Computed properties of PdNi2Tl (P4/mmm)

PdNi2Tl was built from PdNi2Al (P4/mmm) by replacing Al by Tl.

Method
r2SCAN: meta-GGA DFT (our DFT code), gave the structure
HSE06: hybrid DFT (our DFT code), relaxed for itself
PBEsol: plane-wave DFT (our DFT code), relaxed for itself

Computing times, on virtual CPUs of a shared AMD EPYC server
Method | k-points | One run
r2SCAN (our DFT code) | 11×11×10 | 86 s on 1 CPU
r2SCAN (VASP) | 11×11×10 | not given
PBEsol (our DFT code) | 11×11×10 | 44 s on 1 CPU
r2SCAN+rVV10 (our DFT code) | 11×11×10 | 46 s on 1 CPU
rMS-RPBEl (VASP) | 11×11×10 | not given
HSE06 (our DFT code) | 9×9×8 | 88 s on 8 CPUs
HSE03 (our DFT code) | 9×9×8 | 85 s on 8 CPUs
PBEsol+DMFT (w2dynamics) | 16×16×16 | not given
One run is the wall time to compute the 4-atom cell from scratch, at fixed geometry with those k-points, plus any analysis of its bands, orbitals and charges, which differs between methods. DMFT's k-points and times are for primitive cells, which can have fewer atoms, and one run covers its bands and all the iterations of its loop.

r2SCAN tends to overstate a metal's moments. HSE06 tends to make a metal's bands too wide and its moments too large, so a GGA is often nearer to measurement. The density of states is a broadened average over interpolated bands, and can be 20% or more from the value at the Fermi level itself. The spins were started parallel, and another order may lie lower.

Structure
The crystal is tetragonal (P4/mmm). Its primitive cell in extended XYZ format, in Å:
4
Lattice="0 2.7734 -2.7734 0 2.7734 2.7734 3.7419 0 0" pbc="T T T"
Tl 0 2.773 0
Ni 1.871 1.387 1.387
Ni 1.871 1.387 -1.387
Pd 0 0 0

Properties
Formation energy (eV/atom): r2SCAN gives 0.125, PBEsol gives 0.084
Spin moment per atom (μB): r2SCAN gives 0.23, HSE06 gives 0.44, PBEsol gives 0.15
Volume per atom (Å³): r2SCAN gives 14.39, PBEsol gives 14.08
Bulk modulus (GPa): PBEsol gives 165
Density of states at E_F (states/eV per atom): r2SCAN gives 0.78, HSE06 gives 0.33, PBEsol gives 1.10
Shear modulus (GPa): PBEsol gives 52

It has no band gap in r2SCAN, and the states at the Fermi level are mainly Ni d. It has none in HSE06 or HSE03 either. BLYP in the program VASP disagrees on the volume per atom, giving 15.92 Å³. The machine-learned potential MACE-MPA-0 disagrees on the bulk modulus, giving 123 GPa. Dynamical mean-field theory (PBEsol+DMFT in w2dynamics; U = 8.5 eV and J = 0.93 eV on Ni d; U = 5.1 eV and J = 0.7 eV on Pd d) describes the paramagnet at 600 K. Such results depend on U and J. The paramagnet is a Fermi liquid. It has a mass enhancement of 2.4 and no large unscreened d moment.

Stability
At 0 K, r2SCAN finds no imaginary vibration at the zone centre, though the machine-learned potential MACE-MPA-0 finds a vibration that is very soft or unstable. In r2SCAN it is unstable against its elements.